Relaxed structures: In6TeS2Se3

The amount of P in In6TeS2Se3 was varied, by putting it in place of one S atom (site 1 of 2) in cells of 48 and 24 atoms. In each cell the atoms and the lattice relaxed.

In6TeS2Se3 (P3m1), relaxed in rVV10:
{"group": "P3m1", "cell": {"a": 4.116, "c": 24.885}, "sites": [["In", "1a", 0, 0, 0.1082], ["In", "1a", 0, 0, 0.9942], ["In", "1b", "1/3", "2/3", 0.6585], ["In", "1b", "1/3", "2/3", 0.7727], ["In", "1c", "2/3", "1/3", 0.3471], ["In", "1c", "2/3", "1/3", 0.4608], ["S", "1a", 0, 0, 0.6154], ["S", "1b", "1/3", "2/3", 0.5043], ["Se", "1a", 0, 0, 0.8243], ["Se", "1c", "2/3", "1/3", 0.1601], ["Se", "1c", "2/3", "1/3", 0.9427], ["Te", "1b", "1/3", "2/3", 0.2847]]}

P substituting for S (site 1 of 2) in In6TeS2Se3 (P3m1), 12.5% P, spin-polarized, relaxed in r2SCAN+D3(BJ):
{"group": "P3m1", "cell": {"a": 8.084, "c": 24.962}, "sites": [["In", "1a", 0, 0, 0.1065], ["In", "1a", 0, 0, 0.9949], ["In", "1b", "1/3", "2/3", 0.3493], ["In", "1b", "1/3", "2/3", 0.4608], ["In", "1c", "2/3", "1/3", 0.6598], ["In", "1c", "2/3", "1/3", 0.7716], ["In", "3d", 0.1645, 0.3289, 0.6582], ["In", "3d", 0.1676, 0.3351, 0.7709], ["In", "3d", 0.3337, 0.1669, 0.349], ["In", "3d", 0.334, 0.167, 0.4604], ["In", "3d", 0.5, 0.0001, 0.9948], ["In", "3d", 0.5, 0.0001, 0.1065], ["P", "1a", 0, 0, 0.6168], ["S", "1c", "2/3", "1/3", 0.5032], ["S", "3d", 0.0006, 0.5003, 0.6187], ["S", "3d", 0.1662, 0.3324, 0.5029], ["Se", "1a", 0, 0, 0.8203], ["Se", "1b", "1/3", "2/3", 0.1568], ["Se", "1b", "1/3", "2/3", 0.945], ["Se", "3d", 0.3332, 0.1666, 0.9449], ["Se", "3d", 0.3333, 0.1667, 0.1569], ["Se", "3d", 0.5, 0, 0.8217], ["Te", "1c", "2/3", "1/3", 0.2879], ["Te", "3d", 0.1668, 0.3335, 0.2883]]}

P substituting for S (site 1 of 2) in In6TeS2Se3 (P3m1), 12.5% P, spin-polarized, relaxed in rVV10 (doubtful):
{"group": "P3m1", "cell": {"a": 8.265, "c": 24.73}, "sites": [["In", "1a", 0, 0, 0.1081], ["In", "1a", 0, 0, 0.9933], ["In", "1b", "1/3", "2/3", 0.3468], ["In", "1b", "1/3", "2/3", 0.4614], ["In", "1c", "2/3", "1/3", 0.6591], ["In", "1c", "2/3", "1/3", 0.7741], ["In", "3d", 0.1607, 0.3214, 0.6566], ["In", "3d", 0.1673, 0.3346, 0.7725], ["In", "3d", 0.3337, 0.1668, 0.3472], ["In", "3d", 0.3342, 0.1671, 0.4618], ["In", "3d", 0.5, 0.0001, 0.9933], ["In", "3d", 0.5, 0.0001, 0.1081], ["P", "1a", 0, 0, 0.6104], ["S", "1c", "2/3", "1/3", 0.5056], ["S", "3d", 0.0011, 0.5006, 0.6184], ["S", "3d", 0.1668, 0.3335, 0.5046], ["Se", "1a", 0, 0, 0.8239], ["Se", "1b", "1/3", "2/3", 0.1599], ["Se", "1b", "1/3", "2/3", 0.9421], ["Se", "3d", 0.0007, 0.5003, 0.825], ["Se", "3d", 0.3333, 0.1666, 0.9419], ["Se", "3d", 0.3334, 0.1667, 0.1599], ["Te", "1c", "2/3", "1/3", 0.2848], ["Te", "3d", 0.1664, 0.3327, 0.2848]]}

P substituting for S (site 1 of 2) in In6TeS2Se3 (P3m1), 25% P, spin-polarized, relaxed in r2SCAN+D3(BJ):
24
Lattice="4.0534 0 0 -2.0267 3.5104 0 0 0 49.7934" pbc="T T T"
In 0 0 2.72
Se 2.027 1.17 3.969
Te 0 2.34 7.232
In 2.027 1.17 8.746
In 2.027 1.17 11.528
S 0 2.34 12.581
P 0 0 15.492
In 0 2.34 16.321
In 0 2.34 19.163
Se 0 0 20.418
Se 2.027 1.17 23.466
In 0 0 24.707
In 0 0 27.495
Se 2.027 1.17 28.744
Te 0 2.34 32.007
In 2.027 1.17 33.522
In 2.027 1.17 36.303
S 0 2.34 37.359
S 0 0 40.268
In 0 2.34 41.317
In 0 2.34 44.112
Se 0 0 45.359
Se 2.027 1.17 48.481
In 0 0 49.725

P substituting for S (site 1 of 2) in In6TeS2Se3 (P3m1), 25% P, spin-polarized, relaxed in rVV10:
24
Lattice="4.1393 0 0 -2.0697 3.5848 0 0 0 49.4687" pbc="T T T"
In 0 0 2.712
Se 2.07 1.195 3.987
Te 0 2.39 7.071
In 2.07 1.195 8.609
In 2.07 1.195 11.444
S 0 2.39 12.511
P 0 0 15.34
In 0 2.39 16.189
In 0 2.39 19.095
Se 0 0 20.383
Se 2.07 1.195 23.28
In 0 0 24.547
In 0 0 27.385
Se 2.07 1.195 28.663
Te 0 2.39 31.752
In 2.07 1.195 33.289
In 2.07 1.195 36.123
S 0 2.39 37.191
S 0 0 39.951
In 0 2.39 41.008
In 0 2.39 43.854
Se 0 0 45.125
Se 2.07 1.195 48.072
In 0 0 49.341
